Relaxed structures: C5H5Cl3Zr

In C5H5Cl3Zr at 1.5 GPa, every Cl atom was replaced by F or I. Each began in the structure of C5H5Cl3Zr, and the atoms and the lattice relaxed at 1.5 GPa within its symmetry.

C5H5Cl3Zr (P21/m), at 1.5 GPa, relaxed in r2SCAN+D3(BJ)-ATM (our DFT code):
{"group": "P2_1/m", "cell": {"a": 6.172, "b": 10.448, "c": 6.496, "beta": 115.71}, "sites": [["C", "2e", 0.3254, 0.75, 0.0961], ["C", "4f", 0.2957, 0.1824, 0.8313], ["C", "4f", 0.47, 0.6407, 0.1241], ["Cl", "2e", 0.2914, 0.75, 0.5779], ["Cl", "4f", 0.1469, 0.0687, 0.302], ["H", "2e", 0.1385, 0.75, 0.0622], ["H", "4f", 0.1423, 0.1215, 0.7942], ["H", "4f", 0.4136, 0.5427, 0.12], ["Zr", "2e", 0.3708, 0.25, 0.5013]]}

C5H5F3Zr (P21/m), at 1.5 GPa, relaxed in HSE06+D3 (VASP):
{"group": "P2_1/m", "cell": {"a": 5.568, "b": 9.648, "c": 6.111, "beta": 114.99}, "sites": [["C", "2e", 0.3669, 0.75, 0.1481], ["C", "4f", 0.2118, 0.1767, 0.7597], ["C", "4f", 0.4727, 0.1318, 0.8165], ["F", "2e", 0.3646, 0.75, 0.6295], ["F", "4f", 0.1309, 0.086, 0.252], ["H", "2e", 0.1594, 0.75, 0.1071], ["H", "4f", 0.0435, 0.1093, 0.7168], ["H", "4f", 0.4617, 0.526, 0.173], ["Zr", "2e", 0.3155, 0.25, 0.4202]]}

C5H5F3Zr (P21/m), at 1.5 GPa, relaxed in rVV10 (our DFT code):
{"group": "P2_1/m", "cell": {"a": 5.523, "b": 9.663, "c": 6.035, "beta": 114.99}, "sites": [["C", "2e", 0.3616, 0.75, 0.1469], ["C", "4f", 0.2104, 0.1762, 0.7594], ["C", "4f", 0.4756, 0.131, 0.8171], ["F", "2e", 0.3573, 0.75, 0.6395], ["F", "4f", 0.1264, 0.0836, 0.2409], ["H", "2e", 0.1513, 0.75, 0.1051], ["H", "4f", 0.0397, 0.1085, 0.7156], ["H", "4f", 0.4576, 0.5248, 0.1716], ["Zr", "2e", 0.3149, 0.25, 0.4095]]}

C5H5F3Zr (P21/m), at 1.5 GPa, relaxed in r2SCAN+D3(BJ) (our DFT code):
{"group": "P2_1/m", "cell": {"a": 5.514, "b": 9.69, "c": 5.972, "beta": 115.11}, "sites": [["C", "2e", 0.3617, 0.75, 0.1485], ["C", "4f", 0.2129, 0.1768, 0.7605], ["C", "4f", 0.4766, 0.1321, 0.8166], ["F", "2e", 0.3619, 0.75, 0.6393], ["F", "4f", 0.1254, 0.0854, 0.2417], ["H", "2e", 0.1531, 0.75, 0.1095], ["H", "4f", 0.0428, 0.1098, 0.7165], ["H", "4f", 0.4572, 0.5268, 0.1733], ["Zr", "2e", 0.3127, 0.25, 0.4079]]}

C5H5I3Zr (P21/m), at 1.5 GPa, relaxed in HSE06+D3 (VASP):
{"group": "P2_1/m", "cell": {"a": 6.939, "b": 11.37, "c": 7.014, "beta": 116.39}, "sites": [["C", "2e", 0.1112, 0.25, 0.3622], ["C", "4f", 0.1384, 0.1496, 0.4902], ["C", "4f", 0.18, 0.188, 0.6964], ["H", "2e", 0.0746, 0.25, 0.196], ["H", "4f", 0.1325, 0.0593, 0.44], ["H", "4f", 0.2101, 0.1322, 0.8311], ["I", "2e", 0.4204, 0.75, 0.7022], ["I", "4f", 0.287, 0.5632, 0.1285], ["Zr", "2e", 0.4894, 0.25, 0.6347]]}

C5H5I3Zr (P21/m), at 1.5 GPa, relaxed in rVV10 (our DFT code):
{"group": "P2_1/m", "cell": {"a": 6.878, "b": 11.364, "c": 6.899, "beta": 116.3}, "sites": [["C", "2e", 0.3467, 0.75, 0.0923], ["C", "4f", 0.3103, 0.1874, 0.8392], ["C", "4f", 0.4779, 0.6487, 0.1189], ["H", "2e", 0.1763, 0.75, 0.0558], ["H", "4f", 0.1721, 0.1313, 0.8089], ["H", "4f", 0.4262, 0.5578, 0.1126], ["I", "2e", 0.2787, 0.75, 0.5677], ["I", "4f", 0.1349, 0.0606, 0.2886], ["Zr", "2e", 0.3729, 0.25, 0.5216]]}

C5H5I3Zr (P21/m), at 1.5 GPa, relaxed in r2SCAN+D3(BJ) (our DFT code):
{"group": "P2_1/m", "cell": {"a": 6.881, "b": 11.461, "c": 6.893, "beta": 116.63}, "sites": [["C", "2e", 0.095, 0.25, 0.3493], ["C", "4f", 0.1224, 0.1502, 0.4797], ["C", "4f", 0.1646, 0.1884, 0.6902], ["H", "2e", 0.0587, 0.25, 0.1803], ["H", "4f", 0.1167, 0.0607, 0.4286], ["H", "4f", 0.1961, 0.133, 0.8276], ["I", "2e", 0.4334, 0.75, 0.7167], ["I", "4f", 0.2923, 0.5628, 0.1343], ["Zr", "2e", 0.4788, 0.25, 0.6286]]}

C5H5I3Zr (P21/m), at 1.5 GPa, relaxed in r2SCAN+D3(BJ)-ATM (our DFT code):
{"group": "P2_1/m", "cell": {"a": 6.899, "b": 11.479, "c": 6.911, "beta": 116.61}, "sites": [["C", "2e", 0.0977, 0.25, 0.3514], ["C", "4f", 0.1254, 0.1504, 0.4816], ["C", "4f", 0.1682, 0.1885, 0.6917], ["H", "2e", 0.0612, 0.25, 0.1827], ["H", "4f", 0.1197, 0.061, 0.4307], ["H", "4f", 0.2002, 0.1333, 0.829], ["I", "2e", 0.4316, 0.75, 0.7155], ["I", "4f", 0.2912, 0.5631, 0.1339], ["Zr", "2e", 0.4808, 0.25, 0.6292]]}
